Relaxed structures: Ga4N3P

The outermost plane of P on both faces of a (11-20) film of Ga4N3P was replaced by As or Sb. The film has 40 atoms in its cell. They relaxed, at the in-plane lattice that an earlier step gave it.

A (11-20) film of Ga4N3P, about 8 Å thick (on the ordered crystal's own axes), relaxed in PBEsol:
40
Lattice="11.2654 -0.0012 0 -0.9815 5.677 0 0 0 19.651" pbc="T T F"
P 4.598 1.955 5.751
Ga 5.987 0.271 6.375
N 7.842 0.298 6.617
N 1.338 3.053 6.697
N 9.737 4.513 6.69
Ga 2.498 1.588 6.832
Ga -0.496 2.98 6.922
Ga 7.897 4.45 6.885
Ga 5.382 2.75 7.886
P 4.082 4.6 7.948
N 1.875 0.3 8.197
Ga 8.258 1.363 8.184
N 10.192 1.679 8.242
N 7.299 3.104 8.175
Ga 1.801 4.207 8.182
Ga 10.209 5.647 8.195
N 7.831 0.291 9.826
Ga 2.278 1.383 9.826
P 4.593 1.771 9.826
Ga 10.664 2.796 9.826
N 1.343 3.157 9.826
Ga 7.757 4.187 9.826
N 9.722 4.558 9.826
Ga 4.939 5.596 9.826
N 10.192 1.679 11.409
N 1.875 0.3 11.454
Ga 8.258 1.363 11.467
N 7.299 3.104 11.476
Ga 1.801 4.207 11.469
Ga 10.209 5.647 11.456
P 4.082 4.6 11.703
Ga 5.382 2.75 11.765
Ga -0.496 2.98 12.729
Ga 2.498 1.588 12.819
Ga 7.897 4.45 12.766
N 7.842 0.298 13.034
N 1.338 3.053 12.954
N 9.737 4.513 12.961
Ga 5.987 0.271 13.276
P 4.598 1.955 13.9

A (11-20) film of Ga4N3P, about 8 Å thick (on the ordered crystal's own axes), relaxed in r2SCAN:
40
Lattice="11.2654 -0.0012 0 -0.9815 5.677 0 0 0 19.651" pbc="T T F"
P 4.597 1.939 5.747
Ga 5.992 0.268 6.369
N 7.841 0.295 6.623
N 1.333 3.045 6.705
N 9.736 4.508 6.7
Ga 2.486 1.58 6.814
Ga -0.499 2.977 6.913
Ga 7.898 4.449 6.876
Ga 5.38 2.758 7.883
P 4.086 4.605 7.945
N 1.875 0.303 8.196
Ga 8.261 1.367 8.183
N 10.193 1.684 8.242
N 7.299 3.109 8.171
Ga 1.804 4.209 8.177
Ga 10.21 5.65 8.195
N 7.829 0.294 9.826
Ga 2.285 1.385 9.826
P 4.6 1.774 9.826
Ga 10.667 2.799 9.826
N 1.346 3.16 9.826
Ga 7.757 4.19 9.826
N 9.722 4.561 9.826
Ga 4.936 5.6 9.826
N 10.193 1.684 11.409
N 1.875 0.303 11.455
Ga 8.261 1.367 11.468
N 7.299 3.109 11.48
Ga 1.804 4.209 11.474
Ga 10.21 5.65 11.456
P 4.086 4.605 11.706
Ga 5.38 2.758 11.768
Ga -0.499 2.977 12.738
Ga 2.486 1.58 12.837
Ga 7.898 4.449 12.775
N 1.333 3.045 12.946
N 7.841 0.295 13.028
N 9.736 4.508 12.951
Ga 5.992 0.268 13.282
P 4.597 1.939 13.904

A (11-20) film of Ga4N3P, about 8 Å thick (on the ordered crystal's own axes), with As for the outermost P, relaxed in PBEsol:
40
Lattice="11.2654 -0.0012 0 -0.9815 5.677 0 0 0 21.1492" pbc="T T F"
As 4.587 1.988 6.367
Ga 6.013 0.257 7.095
N 7.861 0.294 7.366
N 1.328 3.057 7.447
N 9.74 4.515 7.438
Ga 2.459 1.572 7.568
Ga 7.904 4.444 7.638
Ga -0.502 2.981 7.676
Ga 5.385 2.753 8.634
P 4.087 4.613 8.69
Ga 8.26 1.359 8.935
N 7.303 3.1 8.927
Ga 1.805 4.207 8.929
Ga 10.206 5.645 8.949
N 1.869 0.297 8.952
N 10.192 1.678 8.995
N 7.831 0.288 10.575
Ga 2.278 1.384 10.575
P 4.592 1.773 10.575
Ga 10.668 2.796 10.575
N 1.348 3.158 10.575
Ga 7.757 4.184 10.575
N 9.72 4.555 10.575
Ga 4.939 5.597 10.575
N 1.869 0.297 12.197
Ga 8.26 1.359 12.214
N 10.192 1.678 12.154
N 7.303 3.1 12.222
Ga 1.805 4.207 12.22
Ga 10.206 5.645 12.2
Ga 5.385 2.753 12.516
P 4.087 4.613 12.46
Ga -0.502 2.981 13.474
Ga 7.904 4.444 13.511
Ga 2.459 1.572 13.581
N 1.328 3.057 13.703
N 9.74 4.515 13.711
N 7.861 0.294 13.784
Ga 6.013 0.257 14.054
As 4.587 1.988 14.782

A (11-20) film of Ga4N3P, about 8 Å thick (on the ordered crystal's own axes), with As for the outermost P, relaxed in r2SCAN:
40
Lattice="11.2654 -0.0012 0 -0.9815 5.677 0 0 0 21.1492" pbc="T T F"
As 4.586 1.969 6.362
Ga 6.018 0.254 7.091
N 7.859 0.291 7.373
N 9.739 4.511 7.448
Ga 2.446 1.564 7.549
N 1.323 3.05 7.455
Ga 7.904 4.443 7.628
Ga -0.505 2.978 7.666
Ga 5.384 2.761 8.631
P 4.091 4.616 8.687
Ga 8.262 1.363 8.935
N 7.304 3.106 8.923
Ga 1.807 4.209 8.924
Ga 10.207 5.648 8.949
N 1.87 0.301 8.95
N 10.194 1.683 8.995
N 7.83 0.291 10.575
Ga 2.285 1.386 10.575
P 4.6 1.776 10.575
Ga 10.671 2.799 10.575
N 1.35 3.162 10.575
Ga 7.758 4.188 10.575
N 9.721 4.558 10.575
Ga 4.936 5.6 10.575
N 1.87 0.301 12.199
Ga 8.262 1.363 12.215
N 10.194 1.683 12.154
N 7.304 3.106 12.226
Ga 1.807 4.209 12.225
Ga 10.207 5.648 12.201
Ga 5.384 2.761 12.518
P 4.091 4.616 12.462
Ga -0.505 2.978 13.483
Ga 7.904 4.443 13.521
Ga 2.446 1.564 13.6
N 1.323 3.05 13.694
N 9.739 4.511 13.701
N 7.859 0.291 13.776
Ga 6.018 0.254 14.058
As 4.586 1.969 14.787

A (11-20) film of Ga4N3P, about 8 Å thick (on the ordered crystal's own axes), with Sb for the outermost P, relaxed in PBEsol:
40
Lattice="11.2654 -0.0012 0 -0.9815 5.677 0 0 0 21.1492" pbc="T T F"
Sb 4.565 2.029 6.111
Ga 6.063 0.217 7.039
N 7.895 0.287 7.367
N 1.312 3.068 7.449
N 9.748 4.523 7.436
Ga 2.389 1.547 7.544
Ga 7.919 4.433 7.645
Ga -0.512 2.986 7.684
Ga 5.39 2.758 8.622
P 4.095 4.635 8.677
Ga 8.261 1.351 8.94
N 7.309 3.095 8.93
Ga 1.809 4.21 8.927
N 1.86 0.295 8.961
N 10.192 1.68 9.001
Ga 10.2 5.644 8.957
N 7.83 0.282 10.575
Ga 2.282 1.39 10.575
P 4.594 1.781 10.575
Ga 10.673 2.798 10.575
N 1.354 3.164 10.575
Ga 7.754 4.178 10.575
N 9.715 4.552 10.575
Ga 4.937 5.599 10.575
N 10.192 1.68 12.148
N 1.86 0.295 12.188
Ga 8.261 1.351 12.209
N 7.309 3.095 12.219
Ga 1.809 4.21 12.222
Ga 10.2 5.644 12.192
Ga 5.39 2.758 12.527
P 4.095 4.635 12.472
Ga -0.512 2.986 13.465
Ga 7.919 4.433 13.504
Ga 2.389 1.547 13.605
N 1.312 3.068 13.7
N 9.748 4.523 13.714
N 7.895 0.287 13.782
Ga 6.063 0.217 14.11
Sb 4.565 2.029 15.038

A (11-20) film of Ga4N3P, about 8 Å thick (on the ordered crystal's own axes), with Sb for the outermost P, relaxed in r2SCAN:
40
Lattice="11.2654 -0.0012 0 -0.9815 5.677 0 0 0 21.1492" pbc="T T F"
Sb 4.565 2.008 6.095
Ga 6.069 0.217 7.039
N 7.894 0.284 7.376
N 9.745 4.517 7.447
Ga 2.376 1.539 7.525
N 1.306 3.061 7.459
Ga 7.918 4.43 7.634
Ga -0.515 2.981 7.675
Ga 5.391 2.768 8.62
P 4.098 4.637 8.675
Ga 8.265 1.355 8.94
N 7.31 3.1 8.927
Ga 1.81 4.213 8.922
N 1.86 0.301 8.959
N 10.194 1.683 9.001
Ga 10.202 5.646 8.957
N 7.829 0.285 10.575
Ga 2.286 1.393 10.575
P 4.601 1.785 10.575
Ga 10.676 2.801 10.575
N 1.356 3.169 10.575
Ga 7.756 4.182 10.575
N 9.716 4.554 10.575
Ga 4.933 5.603 10.575
N 10.194 1.683 12.148
N 1.86 0.301 12.19
Ga 8.265 1.355 12.209
N 7.31 3.1 12.222
Ga 1.81 4.213 12.227
Ga 10.202 5.646 12.192
Ga 5.391 2.768 12.529
P 4.098 4.637 12.474
Ga -0.515 2.981 13.474
Ga 7.918 4.43 13.516
Ga 2.376 1.539 13.625
N 1.306 3.061 13.69
N 9.745 4.517 13.703
N 7.894 0.284 13.773
Ga 6.069 0.217 14.11
Sb 4.565 2.008 15.054
